Relaxed structures: HfZr2TiO8

The Zr and Hf atoms of HfZr2TiO8 were arranged in different patterns on the sites that they share. All patterns used one cell of 24 atoms with 6 of these sites, and the atoms and the lattice relaxed.

HfZr2TiO8 (C222), C222 order with 100% unlike pairs, relaxed in r2SCAN (VASP):
{"group": "C222", "cell": {"a": 5.574, "b": 10.417, "c": 5.58}, "sites": [["Hf", "2c", 0, 0.5, 0.5], ["O", "4g", 0, 0.194, 0], ["O", "4h", 0, 0.3006, 0.5], ["O", "8l", 0.2442, 0.0412, 0.2424], ["Ti", "2a", 0, 0, 0], ["Zr", "4k", 0.25, 0.25, 0.2455]]}

HfZr2TiO8 (C222), C222 order with 100% unlike pairs, relaxed in PBEsol (VASP):
{"group": "C222", "cell": {"a": 5.557, "b": 10.387, "c": 5.563}, "sites": [["Hf", "2c", 0, 0.5, 0.5], ["O", "4g", 0, 0.194, 0], ["O", "4h", 0, 0.3003, 0.5], ["O", "8l", 0.2439, 0.0415, 0.2422], ["Ti", "2a", 0, 0, 0], ["Zr", "4k", 0.25, 0.25, 0.2454]]}

HfZr2TiO8 (C222), C222 order with 100% unlike pairs, relaxed in PBEsol+U (SIESTA):
{"group": "C222", "cell": {"a": 5.572, "b": 10.432, "c": 5.577}, "sites": [["Hf", "2c", 0, 0.5, 0.5], ["O", "4g", 0, 0.1941, 0], ["O", "4h", 0, 0.3003, 0.5], ["O", "8l", 0.2448, 0.0422, 0.243], ["Ti", "2a", 0, 0, 0], ["Zr", "4k", 0.25, 0.25, 0.246]]}

HfZr2TiO8 (P2), P2 order with 75% unlike pairs, relaxed in r2SCAN (VASP):
{"group": "P2", "cell": {"a": 5.576, "b": 11.166, "c": 5.9, "beta": 118.1}, "sites": [["Hf", "1b", 0, 0.6224, 0.5], ["Hf", "1c", 0.5, 0.2501, 0], ["O", "2e", 0.1941, 0.0007, 0.3884], ["O", "2e", 0.1948, 0.5004, 0.3911], ["O", "2e", 0.1985, 0.6198, 0.9109], ["O", "2e", 0.2034, 0.1214, 0.9183], ["O", "2e", 0.2849, 0.3791, 0.0826], ["O", "2e", 0.2854, 0.8792, 0.0844], ["O", "2e", 0.2962, 0.749, 0.5947], ["O", "2e", 0.3008, 0.2504, 0.6016], ["Ti", "1a", 0, 0.0008, 0], ["Ti", "1a", 0, 0.4991, 0], ["Zr", "1b", 0, 0.1233, 0.5], ["Zr", "1c", 0.5, 0.7492, 0], ["Zr", "1d", 0.5, 0.3782, 0.5], ["Zr", "1d", 0.5, 0.8772, 0.5]]}

HfZr2TiO8 (P2), P2 order with 75% unlike pairs, relaxed in PBEsol (VASP):
{"group": "P2", "cell": {"a": 5.558, "b": 11.132, "c": 5.883, "beta": 118.09}, "sites": [["Hf", "1b", 0, 0.6225, 0.5], ["Hf", "1c", 0.5, 0.25, 0], ["O", "2e", 0.1942, 0.0006, 0.3885], ["O", "2e", 0.1949, 0.5003, 0.3908], ["O", "2e", 0.1986, 0.6198, 0.9112], ["O", "2e", 0.203, 0.1212, 0.9178], ["O", "2e", 0.2849, 0.3791, 0.083], ["O", "2e", 0.2854, 0.8792, 0.0845], ["O", "2e", 0.2965, 0.7492, 0.595], ["O", "2e", 0.3005, 0.2503, 0.6009], ["Ti", "1a", 0, 0.0007, 0], ["Ti", "1a", 0, 0.4992, 0], ["Zr", "1b", 0, 0.1232, 0.5], ["Zr", "1c", 0.5, 0.7493, 0], ["Zr", "1d", 0.5, 0.3781, 0.5], ["Zr", "1d", 0.5, 0.8773, 0.5]]}

HfZr2TiO8 (P2), P2 order with 75% unlike pairs, relaxed in PBEsol+U (SIESTA):
{"group": "P2", "cell": {"a": 5.574, "b": 11.162, "c": 5.904, "beta": 118.08}, "sites": [["Hf", "1b", 0, 0.6228, 0.5], ["Hf", "1c", 0.5, 0.25, 0], ["O", "2e", 0.1942, 0.0006, 0.3886], ["O", "2e", 0.1948, 0.5003, 0.3906], ["O", "2e", 0.1994, 0.6204, 0.9105], ["O", "2e", 0.2032, 0.1216, 0.9164], ["O", "2e", 0.2865, 0.3787, 0.0843], ["O", "2e", 0.287, 0.8787, 0.0858], ["O", "2e", 0.2968, 0.7493, 0.5953], ["O", "2e", 0.3004, 0.2503, 0.6007], ["Ti", "1a", 0, 0.0006, 0], ["Ti", "1a", 0, 0.4993, 0], ["Zr", "1b", 0, 0.1234, 0.5], ["Zr", "1c", 0.5, 0.7494, 0], ["Zr", "1d", 0.5, 0.3777, 0.5], ["Zr", "1d", 0.5, 0.8769, 0.5]]}

HfZr2TiO8 (C222), C222 order with 50% unlike pairs, relaxed in r2SCAN (VASP):
{"group": "C222", "cell": {"a": 5.577, "b": 10.401, "c": 11.174}, "sites": [["Hf", "4k", 0.25, 0.25, 0.8736], ["O", "4g", 0, 0.2966, 0], ["O", "4h", 0, 0.2985, 0.5], ["O", "8l", 0.0011, 0.1958, 0.7514], ["O", "8l", 0.2425, 0.0418, 0.3694], ["O", "8l", 0.2432, 0.0446, 0.8711], ["Ti", "4i", 0, 0, 0.2493], ["Zr", "2b", 0, 0.5, 0], ["Zr", "2c", 0, 0.5, 0.5], ["Zr", "4k", 0.25, 0.25, 0.3712]]}

HfZr2TiO8 (C222), C222 order with 50% unlike pairs, relaxed in PBEsol (VASP):
{"group": "C222", "cell": {"a": 5.56, "b": 10.372, "c": 11.139}, "sites": [["Hf", "4k", 0.25, 0.25, 0.8735], ["O", "4g", 0, 0.2969, 0], ["O", "4h", 0, 0.2985, 0.5], ["O", "8l", 0.0009, 0.1957, 0.7511], ["O", "8l", 0.2425, 0.0419, 0.3696], ["O", "8l", 0.2432, 0.0444, 0.871], ["Ti", "4i", 0, 0, 0.2494], ["Zr", "2b", 0, 0.5, 0], ["Zr", "2c", 0, 0.5, 0.5], ["Zr", "4k", 0.25, 0.25, 0.3715]]}

HfZr2TiO8 (C222), C222 order with 50% unlike pairs, relaxed in PBEsol+U (SIESTA):
{"group": "C222", "cell": {"a": 5.576, "b": 10.407, "c": 11.169}, "sites": [["Hf", "4k", 0.25, 0.25, 0.8737], ["O", "4g", 0, 0.297, 0], ["O", "4h", 0, 0.2985, 0.5], ["O", "8l", 0.0009, 0.1956, 0.7509], ["O", "8l", 0.2436, 0.0425, 0.3702], ["O", "8l", 0.2443, 0.0447, 0.8714], ["Ti", "4i", 0, 0, 0.2495], ["Zr", "2b", 0, 0.5, 0], ["Zr", "2c", 0, 0.5, 0.5], ["Zr", "4k", 0.25, 0.25, 0.3719]]}

HfZr2TiO8 (P2), P2 order with 25% unlike pairs, relaxed in r2SCAN (VASP):
{"group": "P2", "cell": {"a": 5.576, "b": 11.169, "c": 5.9, "beta": 118.13}, "sites": [["Hf", "1b", 0, 0.6235, 0.5], ["Hf", "1c", 0.5, 0.7492, 0], ["O", "2e", 0.1943, 0.502, 0.3912], ["O", "2e", 0.1945, 0.9989, 0.3885], ["O", "2e", 0.2005, 0.6215, 0.9128], ["O", "2e", 0.2013, 0.1198, 0.9165], ["O", "2e", 0.2846, 0.3808, 0.0843], ["O", "2e", 0.2857, 0.8776, 0.0825], ["O", "2e", 0.2983, 0.2503, 0.5965], ["O", "2e", 0.2987, 0.7489, 0.5997], ["Ti", "1a", 0, 0.5015, 0], ["Ti", "1a", 0, 0.9984, 0], ["Zr", "1b", 0, 0.1221, 0.5], ["Zr", "1c", 0.5, 0.2501, 0], ["Zr", "1d", 0.5, 0.3793, 0.5], ["Zr", "1d", 0.5, 0.876, 0.5]]}

HfZr2TiO8 (P2), P2 order with 25% unlike pairs, relaxed in PBEsol (VASP):
{"group": "P2", "cell": {"a": 5.559, "b": 11.134, "c": 5.883, "beta": 118.12}, "sites": [["Hf", "1b", 0, 0.6233, 0.5], ["Hf", "1c", 0.5, 0.7493, 0], ["O", "2e", 0.1944, 0.5017, 0.3909], ["O", "2e", 0.1946, 0.9992, 0.3886], ["O", "2e", 0.2004, 0.6213, 0.9128], ["O", "2e", 0.2012, 0.1198, 0.9163], ["O", "2e", 0.2847, 0.3806, 0.0845], ["O", "2e", 0.2856, 0.8779, 0.0829], ["O", "2e", 0.2983, 0.2503, 0.5965], ["O", "2e", 0.2987, 0.7492, 0.5993], ["Ti", "1a", 0, 0.5012, 0], ["Ti", "1a", 0, 0.9986, 0], ["Zr", "1b", 0, 0.1222, 0.5], ["Zr", "1c", 0.5, 0.25, 0], ["Zr", "1d", 0.5, 0.379, 0.5], ["Zr", "1d", 0.5, 0.8763, 0.5]]}

HfZr2TiO8 (P2), P2 order with 25% unlike pairs, relaxed in PBEsol+U (SIESTA):
{"group": "P2", "cell": {"a": 5.574, "b": 11.164, "c": 5.905, "beta": 118.12}, "sites": [["Hf", "1b", 0, 0.6235, 0.5], ["Hf", "1c", 0.5, 0.7495, 0], ["O", "2e", 0.1943, 0.5014, 0.3907], ["O", "2e", 0.1947, 0.9993, 0.3887], ["O", "2e", 0.2009, 0.6217, 0.912], ["O", "2e", 0.2015, 0.1205, 0.915], ["O", "2e", 0.2864, 0.3799, 0.0856], ["O", "2e", 0.2873, 0.8777, 0.0843], ["O", "2e", 0.2985, 0.2502, 0.5967], ["O", "2e", 0.2988, 0.7493, 0.5993], ["Ti", "1a", 0, 0.5011, 0], ["Ti", "1a", 0, 0.9989, 0], ["Zr", "1b", 0, 0.1226, 0.5], ["Zr", "1c", 0.5, 0.2501, 0], ["Zr", "1d", 0.5, 0.3784, 0.5], ["Zr", "1d", 0.5, 0.8761, 0.5]]}
